Relaxed structures from a DFT study of S on O's site in LiNbO3 (R3c)

They can include metastable forms and reference structures, such as a clean host or a free molecule. Learned potentials proposed many of the starting structures, and made any amorphous part.

A periodic cell (Li16Nb16O47S, charge +5, net moment 1 μB), relaxed in DD-RSH-CAM:
80
Lattice="-5.1376 -8.8986 0 -10.2753 0 0 -5.1376 -2.9662 -9.2559" pbc="T T T"
Li -7.741 -7.409 -9.216
Nb -17.956 -10.348 -8.5
Nb -15.424 -6.01 -8.527
Nb -10.228 -5.942 -8.526
O -9.205 -7.231 -7.659
O -14.749 -4.396 -7.736
O -11.691 -2.738 -7.659
O -9.253 -10.632 -7.569
O -17.326 -8.849 -7.612
O -14.361 -7.225 -7.619
O -11.876 -6.301 -7.628
O -6.726 -6.146 -7.575
O -9.687 -4.433 -7.617
O -6.828 -2.676 -7.466
O -14.032 -10.526 -7.367
O -12.116 -9.234 -7.426
Li -12.702 -4.504 -7.343
Li -10.108 -8.84 -7.015
Li -7.772 -4.553 -6.864
Li -15.406 -8.847 -6.843
S -12.651 -10.461 -6.661
Nb -4.883 -3.213 -6.274
Nb -7.71 -7.423 -6.23
Nb -12.864 -7.3 -6.131
Nb -10.353 -3.052 -6.143
O -15.987 -10.388 -5.314
O -8.806 -8.701 -5.326
O -13.891 -8.649 -5.324
O -11.253 -7.738 -5.285
O -8.269 -5.936 -5.266
O -11.28 -4.357 -5.265
O -6.098 -4.156 -5.287
O -8.679 -3.286 -5.312
O -16.43 -7.674 -5.235
O -13.498 -5.853 -5.246
O -13.646 -3.134 -5.211
Li -7.707 -10.271 -4.676
Li -10.189 -5.913 -4.7
Li -5.22 -5.962 -4.607
Li -7.869 -1.457 -4.296
Nb -15.407 -8.891 -3.876
Nb -12.827 -4.406 -3.905
Nb -7.698 -4.407 -3.867
Nb -10.208 -8.754 -3.799
Li -7.579 -7.36 -3.279
O -4.142 -1.289 -3.072
O -11.861 -9.155 -3.038
O -6.779 -9.149 -3.026
O -14.803 -7.377 -2.994
O -11.832 -5.761 -2.966
O -6.641 -5.704 -3.029
O -9.307 -4.661 -2.973
O -4.154 -4.642 -2.955
O -7.093 -2.877 -3.006
O -9.252 -1.269 -2.971
O -9.556 -7.309 -2.948
O -12.159 -2.955 -2.935
Li -5.165 -2.866 -2.353
Li -12.892 -7.497 -2.322
Li -10.158 -2.928 -2.328
Nb -10.424 -5.848 -1.654
Nb -5.021 -5.828 -1.658
Nb -2.524 -1.598 -1.665
Nb -7.688 -1.478 -1.565
O -8.483 -8.872 -0.726
O -13.351 -8.824 -0.688
O -6.064 -7.335 -0.737
O -11.171 -7.18 -0.657
O -13.765 -6.172 -0.67
O -8.601 -5.988 -0.676
O -5.759 -4.494 -0.652
O -10.919 -4.358 -0.675
O -3.603 -2.773 -0.719
O -8.756 -2.725 -0.69
O -6.102 -1.784 -0.646
O -11.297 -1.646 -0.645
Li -10.111 -0.084 -0.213
Li -7.679 -4.24 -0.071
Li -5.301 -0.112 -0.056
Nb -7.716 -7.403 -0.022

A periodic cell (Li16Nb16O47S, charge +4), relaxed in DD-RSH-CAM:
80
Lattice="-5.1376 -8.8986 0 -10.2753 0 0 -5.1376 -2.9662 -9.2559" pbc="T T T"
Li -7.776 -7.425 -9.237
Li -10.395 -3.064 -9.228
Nb -13.115 -10.396 -8.937
Nb -15.401 -6.06 -8.554
Nb -10.24 -5.946 -8.551
Nb -17.936 -10.369 -8.546
O -9.317 -10.666 -7.656
O -14.44 -10.601 -7.667
O -14.342 -7.268 -7.654
O -9.175 -7.205 -7.685
O -14.639 -4.488 -7.653
O -11.816 -2.784 -7.67
O -17.37 -8.877 -7.619
O -11.862 -6.349 -7.641
O -6.687 -6.158 -7.588
O -9.712 -4.437 -7.644
O -6.829 -2.746 -7.482
O -11.979 -9.256 -7.328
Li -10.003 -8.848 -7.13
Li -12.587 -4.567 -7.089
Li -15.389 -8.918 -6.899
Li -7.788 -4.522 -6.91
S -11.91 -10.509 -6.375
Nb -4.824 -3.21 -6.384
Nb -7.702 -7.413 -6.208
Nb -10.306 -2.949 -6.207
Nb -12.846 -7.357 -6.126
O -8.822 -8.706 -5.36
O -11.316 -4.274 -5.355
O -16.022 -10.34 -5.324
O -13.894 -8.654 -5.313
O -16.395 -7.655 -5.286
O -13.461 -5.863 -5.292
O -8.273 -5.886 -5.334
O -6.066 -4.079 -5.328
O -8.722 -3.266 -5.299
O -11.245 -7.696 -5.233
O -13.692 -3.115 -5.243
Li -10.226 -5.826 -4.76
Li -7.709 -10.276 -4.66
Li -5.158 -5.936 -4.557
Li -8.039 -1.513 -4.407
Nb -15.434 -8.864 -3.89
Nb -12.826 -4.416 -3.89
Nb -7.696 -4.412 -3.9
Nb -10.182 -8.745 -3.783
O -11.842 -9.153 -3.05
O -6.643 -5.697 -3.056
O -4.128 -1.289 -3.08
O -6.788 -9.131 -3.009
O -14.825 -7.366 -2.987
O -11.798 -5.755 -3
O -9.303 -4.677 -2.99
O -4.127 -4.676 -2.999
O -7.117 -2.882 -3.039
O -9.281 -1.253 -3
O -9.533 -7.325 -2.891
O -12.154 -2.939 -2.946
Li -7.564 -7.368 -2.627
Li -12.899 -7.467 -2.359
Li -10.151 -2.926 -2.379
Li -5.144 -2.934 -2.372
Nb -10.388 -5.858 -1.65
Nb -5.136 -5.918 -1.572
Nb -2.501 -1.582 -1.642
Nb -7.69 -1.464 -1.591
O -13.406 -8.813 -0.75
O -8.424 -8.861 -0.722
O -11.238 -7.182 -0.688
O -6.203 -7.221 -0.696
O -13.813 -6.162 -0.667
O -10.928 -4.369 -0.683
O -5.757 -4.415 -0.712
O -3.588 -2.762 -0.727
O -8.758 -2.736 -0.729
O -6.113 -1.748 -0.662
O -8.651 -6.007 -0.637
O -11.269 -1.644 -0.618
Li -15.34 -8.844 -0.258
Li -7.669 -4.254 -0.12

A periodic cell (Li16Nb16O47S, charge +3, net moment 1 μB), relaxed in DD-RSH-CAM:
80
Lattice="-5.1376 -8.8986 0 -10.2753 0 0 -5.1376 -2.9662 -9.2559" pbc="T T T"
Nb -12.946 -10.633 -8.745
Nb -17.928 -10.368 -8.562
Nb -15.403 -6.08 -8.582
Nb -10.254 -5.933 -8.557
O -6.692 -2.913 -7.777
O -9.298 -10.68 -7.696
O -14.339 -7.277 -7.665
O -9.177 -7.2 -7.71
O -14.62 -4.51 -7.705
O -11.792 -2.781 -7.687
O -14.406 -10.617 -7.622
O -17.375 -8.882 -7.62
O -11.87 -6.33 -7.638
O -6.687 -6.169 -7.606
O -9.705 -4.435 -7.65
O -11.899 -9.248 -7.194
Li -9.93 -8.879 -7.214
Li -12.621 -4.528 -7.08
Li -15.376 -8.92 -6.908
Li -7.738 -4.471 -6.935
Nb -4.908 -3.248 -6.453
Nb -7.72 -7.392 -6.214
Nb -10.318 -2.942 -6.209
Nb -12.861 -7.33 -6.122
S -11.678 -10.267 -6.005
O -8.845 -8.686 -5.392
O -11.343 -4.26 -5.365
O -6.115 -4.148 -5.371
O -16.033 -10.333 -5.325
O -13.918 -8.626 -5.317
O -16.412 -7.64 -5.29
O -8.305 -5.877 -5.339
O -13.506 -5.84 -5.301
O -8.726 -3.249 -5.308
O -13.785 -3.13 -5.306
O -11.276 -7.572 -5.181
Li -7.771 -10.322 -4.709
Li -10.259 -5.813 -4.678
Li -5.178 -5.904 -4.555
Li -8.135 -1.532 -4.416
Nb -15.463 -8.836 -3.885
Nb -12.82 -4.454 -3.877
Nb -7.699 -4.413 -3.916
Nb -10.219 -8.739 -3.807
O -6.66 -5.69 -3.053
O -7.122 -2.865 -3.074
O -4.151 -1.277 -3.109
O -11.847 -9.116 -3.01
O -6.804 -9.091 -2.994
O -14.823 -7.345 -2.997
O -11.801 -5.704 -2.994
O -9.296 -4.683 -2.981
O -4.159 -4.661 -3.002
O -12.183 -2.905 -3.004
O -9.31 -1.24 -3
O -9.542 -7.322 -2.912
Li -7.586 -7.349 -2.436
Li -10.194 -2.939 -2.37
Li -5.153 -2.936 -2.389
Li -12.849 -7.41 -2.33
Nb -2.513 -1.589 -1.673
Nb -10.22 -5.908 -1.555
Nb -5.131 -5.901 -1.582
Nb -7.705 -1.463 -1.598
O -8.741 -2.77 -0.752
O -8.419 -8.889 -0.724
O -13.43 -8.831 -0.746
O -11.254 -7.198 -0.712
O -6.198 -7.189 -0.711
O -13.805 -6.151 -0.675
O -10.909 -4.395 -0.682
O -5.766 -4.404 -0.713
O -3.601 -2.761 -0.747
O -11.259 -1.703 -0.686
O -6.119 -1.739 -0.671
O -8.634 -6.107 -0.584
Li -15.371 -8.854 -0.184
Li -7.678 -4.332 -0.124
Li -2.627 -4.459 -0.009
Li -5.248 -0.074 -0.005

A periodic cell (Li16Nb16O47S, charge +2), relaxed in DD-RSH-CAM:
80
Lattice="-5.1376 -8.8986 0 -10.2753 0 0 -5.1376 -2.9662 -9.2559" pbc="T T T"
Nb -12.876 -10.646 -8.675
Nb -17.952 -10.369 -8.562
Nb -15.402 -6.081 -8.607
Nb -10.262 -5.936 -8.569
O -6.679 -2.976 -7.857
O -9.301 -10.677 -7.707
O -14.338 -7.281 -7.692
O -9.19 -7.2 -7.72
O -11.886 -6.324 -7.668
O -14.661 -4.494 -7.741
O -9.709 -4.436 -7.663
O -11.799 -2.782 -7.697
O -14.398 -10.628 -7.624
O -17.373 -8.879 -7.634
O -6.699 -6.169 -7.649
Li -9.941 -8.89 -7.175
O -11.872 -9.276 -7.096
Li -12.677 -4.509 -7.066
Li -15.365 -8.923 -6.937
Li -7.75 -4.486 -6.946
Nb -4.994 -3.257 -6.442
Nb -7.709 -7.385 -6.224
Nb -10.326 -2.943 -6.229
Nb -12.848 -7.333 -6.134
S -11.48 -10.169 -5.77
O -8.792 -8.651 -5.392
O -8.309 -5.868 -5.355
O -11.365 -4.248 -5.378
O -6.131 -4.246 -5.382
O -16.032 -10.329 -5.343
O -13.914 -8.624 -5.322
O -16.389 -7.623 -5.306
O -13.527 -5.837 -5.329
O -8.74 -3.265 -5.325
O -13.836 -3.14 -5.331
O -11.277 -7.446 -5.179
Li -7.797 -10.33 -4.715
Li -10.258 -5.803 -4.655
Li -5.18 -5.912 -4.575
Li -8.164 -1.586 -4.496
Nb -15.459 -8.83 -3.902
Nb -10.284 -8.758 -3.856
Nb -12.842 -4.453 -3.896
Nb -7.709 -4.424 -3.92
O -7.114 -2.863 -3.099
O -4.182 -1.257 -3.124
O -11.861 -9.056 -2.953
O -6.803 -9.085 -3.014
O -14.827 -7.345 -2.999
O -9.581 -7.293 -2.967
O -11.838 -5.682 -2.995
O -6.687 -5.704 -3.039
O -9.311 -4.664 -3.003
O -4.193 -4.662 -3.019
O -12.231 -2.887 -3.047
O -9.306 -1.244 -3.029
Li -7.636 -7.369 -2.403
Li -10.238 -2.941 -2.374
Li -5.158 -2.928 -2.4
Li -12.852 -7.383 -2.31
Nb -2.538 -1.557 -1.681
Nb -10.2 -5.942 -1.567
Nb -5.136 -5.896 -1.592
Nb -7.713 -1.454 -1.613
O -8.738 -2.77 -0.77
O -3.615 -2.755 -0.765
O -8.388 -8.871 -0.736
O -13.454 -8.84 -0.744
O -11.262 -7.202 -0.72
O -6.186 -7.174 -0.69
O -13.804 -6.145 -0.694
O -10.896 -4.4 -0.709
O -5.776 -4.399 -0.725
O -11.262 -1.728 -0.746
O -6.125 -1.732 -0.69
O -8.635 -6.112 -0.603
Li -15.393 -8.89 -0.159
Li -7.696 -4.329 -0.125
Li -2.607 -4.452 -0.027
Li -5.223 -0.048 -0.027

A periodic cell (Li16Nb16O47S, charge +1, net moment 1 μB), relaxed in DD-RSH-CAM:
80
Lattice="-5.1376 -8.8986 0 -10.2753 0 0 -5.1376 -2.9662 -9.2559" pbc="T T T"
Nb -15.44 -6.076 -8.63
Nb -10.27 -5.923 -8.569
Nb -17.978 -10.378 -8.55
Nb -12.806 -10.422 -8.525
O -14.659 -4.494 -7.784
O -6.657 -2.88 -7.788
O -9.324 -10.643 -7.671
O -14.394 -7.258 -7.693
O -9.23 -7.216 -7.693
O -11.883 -6.226 -7.669
O -6.73 -6.16 -7.666
O -9.683 -4.423 -7.673
O -11.826 -2.786 -7.682
O -14.435 -10.641 -7.648
O -17.382 -8.877 -7.641
O -12.16 -8.935 -7.588
Li -10.157 -8.871 -7.188
Li -12.688 -4.546 -7.019
Li -7.743 -4.451 -6.976
Li -15.392 -8.915 -6.939
Nb -4.975 -3.296 -6.453
Nb -10.317 -2.959 -6.251
Nb -12.832 -7.415 -6.197
Nb -7.738 -7.41 -6.224
S -11.318 -10.368 -5.378
O -13.471 -5.891 -5.367
O -8.318 -5.881 -5.353
O -11.324 -4.267 -5.374
O -6.104 -4.306 -5.409
O -8.712 -3.266 -5.358
O -13.786 -3.197 -5.367
O -16.017 -10.35 -5.343
O -13.917 -8.663 -5.35
O -8.763 -8.668 -5.338
O -16.389 -7.638 -5.33
O -11.246 -7.571 -5.247
Li -7.766 -10.37 -4.655
Li -10.27 -5.854 -4.67
Li -15.403 -5.941 -4.612
Li -8.253 -1.577 -4.577
Nb -15.467 -8.829 -3.913
Nb -12.822 -4.449 -3.903
Nb -7.72 -4.436 -3.921
Nb -10.25 -8.76 -3.786
O -12.25 -2.91 -3.051
O -7.105 -2.873 -3.096
O -6.792 -9.102 -3.029
O -14.814 -7.344 -3.031
O -9.547 -7.242 -2.983
O -11.821 -5.72 -3.019
O -6.694 -5.705 -3.038
O -4.188 -4.677 -3.043
O -9.315 -4.628 -3.016
O -4.152 -1.253 -3.044
O -9.286 -1.233 -3.039
O -11.824 -9.001 -2.881
Li -10.281 -2.912 -2.376
Li -5.132 -2.945 -2.387
Li -12.86 -7.376 -2.305
Li -7.64 -7.384 -2.281
Nb -10.226 -5.942 -1.582
Nb -5.137 -5.9 -1.609
Nb -7.715 -1.47 -1.601
Nb -2.571 -1.472 -1.599
O -8.714 -2.79 -0.772
O -13.467 -8.853 -0.722
O -8.333 -8.847 -0.735
O -11.264 -7.19 -0.701
O -6.165 -7.2 -0.749
O -13.801 -6.159 -0.705
O -8.652 -6.124 -0.652
O -10.92 -4.386 -0.737
O -5.76 -4.402 -0.726
O -3.595 -2.768 -0.737
O -11.23 -1.714 -0.748
O -6.107 -1.723 -0.702
Li -15.429 -8.892 -0.161
Li -10.266 -8.896 -0.011
Li -2.623 -4.45 -0.038
Li -7.675 -4.413 -0.02

A periodic cell (Li16Nb16O47S), relaxed in DD-RSH-CAM:
80
Lattice="-5.1376 -8.8986 0 -10.2753 0 0 -5.1376 -2.9662 -9.2559" pbc="T T T"
Li -12.814 -7.432 -9.238
Nb -15.437 -6.042 -8.6
Nb -17.96 -10.386 -8.549
Nb -12.817 -10.403 -8.532
Nb -10.268 -5.935 -8.546
O -14.724 -4.46 -7.764
O -6.68 -2.855 -7.774
O -9.285 -10.671 -7.712
O -12.242 -8.836 -7.708
O -14.422 -7.237 -7.665
O -9.256 -7.242 -7.668
O -11.887 -6.183 -7.662
O -6.758 -6.165 -7.677
O -9.659 -4.431 -7.661
O -11.801 -2.792 -7.676
O -14.442 -10.629 -7.646
O -17.367 -8.872 -7.642
Li -10.196 -8.931 -7.136
Li -12.743 -4.513 -6.993
Li -7.729 -4.466 -6.974
Li -15.387 -8.903 -6.934
Nb -5.035 -3.245 -6.357
Nb -12.805 -7.417 -6.189
Nb -7.727 -7.42 -6.214
Nb -10.292 -2.963 -6.239
S -11.209 -10.287 -5.457
O -13.476 -5.883 -5.371
O -8.325 -5.895 -5.352
O -6.115 -4.377 -5.389
O -11.302 -4.261 -5.358
O -13.77 -3.21 -5.366
O -16.011 -10.353 -5.338
O -13.892 -8.666 -5.338
O -8.706 -8.673 -5.299
O -16.369 -7.644 -5.328
O -8.683 -3.253 -5.348
O -11.243 -7.494 -5.241
Li -7.748 -10.386 -4.649
Li -15.395 -5.966 -4.627
Li -10.251 -5.871 -4.642
Li -8.107 -1.563 -4.548
Nb -15.442 -8.85 -3.91
Nb -12.829 -4.458 -3.909
Nb -7.706 -4.451 -3.914
Nb -10.262 -8.825 -3.796
O -6.766 -9.111 -3.02
O -14.799 -7.356 -3.03
O -9.579 -7.265 -3.011
O -11.835 -5.727 -3.015
O -6.696 -5.73 -3.022
O -4.191 -4.677 -3.042
O -9.324 -4.645 -3.034
O -12.251 -2.918 -3.05
O -7.115 -2.926 -3.036
O -9.263 -1.256 -3.04
O -4.129 -1.259 -3
O -11.839 -9.029 -2.883
Li -5.136 -2.952 -2.375
Li -10.28 -2.936 -2.359
Li -12.851 -7.394 -2.293
Li -7.667 -7.392 -2.295
Nb -10.236 -5.945 -1.603
Nb -5.129 -5.914 -1.602
Nb -7.708 -1.49 -1.582
Nb -2.566 -1.478 -1.586
O -13.455 -8.868 -0.72
O -8.328 -8.851 -0.73
O -11.259 -7.207 -0.717
O -6.145 -7.209 -0.738
O -13.783 -6.162 -0.714
O -8.65 -6.149 -0.698
O -10.899 -4.392 -0.74
O -5.741 -4.41 -0.718
O -8.707 -2.795 -0.738
O -3.574 -2.775 -0.714
O -11.216 -1.713 -0.75
O -6.088 -1.729 -0.698
Li -15.41 -8.905 -0.074
Li -2.594 -4.457 -0.016
Li -5.127 -0.005 -0.004

A periodic cell (Li16Nb16O47S, charge -1, net moment 1 μB), relaxed in DD-RSH-CAM:
80
Lattice="-5.1376 -8.8986 0 -10.2753 0 0 -5.1376 -2.9662 -9.2559" pbc="T T T"
Li -12.813 -7.417 -9.244
Nb -17.939 -10.42 -8.605
Nb -15.399 -6.066 -8.639
Nb -12.823 -10.395 -8.537
Nb -10.268 -5.933 -8.545
O -6.692 -2.847 -7.783
O -9.292 -10.69 -7.692
O -12.226 -8.841 -7.702
O -14.401 -7.264 -7.674
O -9.275 -7.248 -7.669
O -11.891 -6.175 -7.66
O -14.787 -4.501 -7.672
O -9.649 -4.436 -7.657
O -11.801 -2.812 -7.681
O -14.446 -10.625 -7.646
O -17.403 -8.901 -7.612
O -6.766 -6.189 -7.65
Li -10.18 -8.968 -7.123
Li -12.775 -4.528 -6.998
Li -7.684 -4.474 -6.978
Li -15.397 -8.911 -6.95
Nb -4.995 -3.176 -6.382
Nb -7.696 -7.413 -6.271
Nb -12.809 -7.415 -6.19
Nb -10.303 -2.97 -6.246
S -11.276 -10.274 -5.424
O -13.487 -5.882 -5.371
O -11.304 -4.27 -5.357
O -16.015 -10.358 -5.341
O -13.898 -8.665 -5.337
O -8.725 -8.645 -5.278
O -16.363 -7.647 -5.327
O -8.327 -5.899 -5.34
O -6.138 -4.31 -5.337
O -8.705 -3.25 -5.347
O -13.752 -3.197 -5.349
O -11.254 -7.471 -5.237
Li -7.736 -10.364 -4.656
Li -15.401 -5.933 -4.666
Li -10.232 -5.87 -4.64
Li -8.161 -1.588 -4.561
Nb -7.663 -4.484 -3.98
Nb -15.442 -8.836 -3.914
Nb -12.831 -4.451 -3.908
Nb -10.227 -8.84 -3.834
O -6.766 -9.105 -3.022
O -14.788 -7.354 -3.024
O -9.598 -7.289 -2.977
O -11.849 -5.732 -3.022
O -6.683 -5.745 -3.019
O -9.331 -4.662 -3.019
O -4.19 -4.666 -3.037
O -12.231 -2.922 -3.04
O -7.162 -2.935 -2.985
O -4.116 -1.277 -3.008
O -9.272 -1.248 -3.045
O -11.818 -9.026 -2.853
Li -5.154 -2.958 -2.396
Li -10.245 -2.944 -2.37
Li -12.819 -7.403 -2.298
Li -7.679 -7.396 -2.299
Nb -10.203 -5.905 -1.647
Nb -5.135 -5.914 -1.603
Nb -7.66 -1.492 -1.637
Nb -2.564 -1.483 -1.586
O -13.458 -8.86 -0.706
O -8.336 -8.852 -0.738
O -11.274 -7.169 -0.69
O -6.141 -7.215 -0.736
O -13.797 -6.151 -0.706
O -8.638 -6.144 -0.699
O -10.929 -4.396 -0.73
O -5.75 -4.409 -0.717
O -3.565 -2.781 -0.707
O -8.724 -2.74 -0.686
O -11.223 -1.7 -0.74
O -6.068 -1.735 -0.697
Li -15.393 -8.917 -0.076
Li -10.265 -8.882 -0.048
Li -12.848 -4.464 -0.015
